Relaxed structures: Co3Pd

The amount of Cu in Co3Pd was varied, by putting it in place of one Co atom (site 2 of 2) in cells of 32, 20 and 8 atoms. In each cell the atoms and the lattice relaxed.

Co3Pd (I4/mmm), spin-polarized, relaxed in PBEsol:
{"group": "I4/mmm", "cell": {"a": 3.608, "c": 7.123}, "sites": [["Co", "2a", 0, 0, 0], ["Co", "4d", 0, 0.5, 0.25], ["Pd", "2b", 0, 0, 0.5]]}

Co3Pd (I4/mmm), spin-polarized, relaxed in HSE06 (doubtful: it relaxed to a cell whose proportions differ from the given one's by over 8%):
{"group": "I4/mmm", "cell": {"a": 3.839, "c": 6.952}, "sites": [["Co", "2a", 0, 0, 0], ["Co", "4d", 0, 0.5, 0.25], ["Pd", "2b", 0, 0, 0.5]]}

Cu substituting for Co (site 2 of 2) in Co3Pd (I4/mmm), 4.17% Cu, spin-polarized, relaxed in r2SCAN:
{"group": "I-4m2", "cell": {"a": 7.326, "c": 14.354}, "sites": [["Co", "2a", 0, 0, 0], ["Co", "2b", 0, 0, 0.5], ["Co", "2c", 0, 0.5, 0.25], ["Co", "4e", 0, 0, 0.2489], ["Co", "4f", 0, 0.5, 0.5016], ["Co", "8g", 0.2484, 0.2484, 0.5], ["Co", "8h", 0.2456, 0.2544, 0.25], ["Co", "8i", 0, 0.2475, 0.8787], ["Co", "8i", 0, 0.2501, 0.375], ["Cu", "2d", 0, 0.5, 0.75], ["Pd", "8i", 0, 0.2496, 0.6265], ["Pd", "8i", 0, 0.2517, 0.124]]}

Cu substituting for Co (site 2 of 2) in Co3Pd (I4/mmm), 4.17% Cu, spin-polarized, relaxed in PBEsol:
{"group": "I-4m2", "cell": {"a": 7.23, "c": 14.238}, "sites": [["Co", "2a", 0, 0, 0], ["Co", "2b", 0, 0, 0.5], ["Co", "2c", 0, 0.5, 0.25], ["Co", "4e", 0, 0, 0.2491], ["Co", "4f", 0, 0.5, 0.5013], ["Co", "8g", 0.249, 0.249, 0.5], ["Co", "8h", 0.2468, 0.2532, 0.25], ["Co", "8i", 0, 0.2471, 0.8786], ["Co", "8i", 0, 0.2496, 0.3743], ["Cu", "2d", 0, 0.5, 0.75], ["Pd", "8i", 0, 0.2495, 0.6254], ["Pd", "8i", 0, 0.2515, 0.1245]]}

Cu substituting for Co (site 2 of 2) in Co3Pd (I4/mmm), 6.67% Cu, spin-polarized, relaxed in r2SCAN:
{"group": "I-4", "cell": {"a": 8.219, "c": 7.143}, "sites": [["Co", "2a", 0, 0, 0], ["Co", "2c", 0, 0.5, 0.25], ["Co", "8g", 0.1005, 0.3013, 0.0002], ["Co", "8g", 0.1012, 0.7979, 0.7571], ["Co", "8g", 0.1026, 0.305, 0.4996], ["Cu", "2b", 0, 0, 0.5], ["Pd", "2d", 0, 0.5, 0.75], ["Pd", "8g", 0.0991, 0.8012, 0.2516]]}

Cu substituting for Co (site 2 of 2) in Co3Pd (I4/mmm), 6.67% Cu, spin-polarized, relaxed in PBEsol:
{"group": "I-4", "cell": {"a": 8.095, "c": 7.114}, "sites": [["Co", "2a", 0, 0, 0], ["Co", "2c", 0, 0.5, 0.25], ["Co", "8g", 0.1007, 0.3018, 0], ["Co", "8g", 0.1016, 0.7974, 0.7566], ["Co", "8g", 0.1028, 0.3047, 0.4998], ["Cu", "2b", 0, 0, 0.5], ["Pd", "2d", 0, 0.5, 0.75], ["Pd", "8g", 0.0994, 0.8008, 0.25]]}

Cu substituting for Co (site 2 of 2) in Co3Pd (I4/mmm), 16.7% Cu, spin-polarized, relaxed in r2SCAN:
8
Lattice="1.8662 1.8662 -3.5036 1.8662 1.8662 3.5036 3.7059 -3.7059 0" pbc="T T T"
Co 3.713 -1.846 -1.752
Co 1.86 0.007 -1.752
Pd 1.872 -1.872 0
Pd 5.553 -1.82 0
Co 0.033 -0.033 0
Co 3.686 0.046 0
Cu 3.713 -1.846 1.752
Co 1.86 0.007 1.752

Cu substituting for Co (site 2 of 2) in Co3Pd (I4/mmm), 16.7% Cu, spin-polarized, relaxed in PBEsol:
8
Lattice="1.8197 1.8197 -3.5429 1.8197 1.8197 3.5429 3.6326 -3.6326 0" pbc="T T T"
Co 3.634 -1.815 -1.771
Co 1.818 0.002 -1.771
Pd 1.829 -1.829 0
Pd 5.439 -1.8 0
Co 0.032 -0.032 0
Co 3.604 0.035 0
Cu 3.634 -1.815 1.771
Co 1.818 0.002 1.771
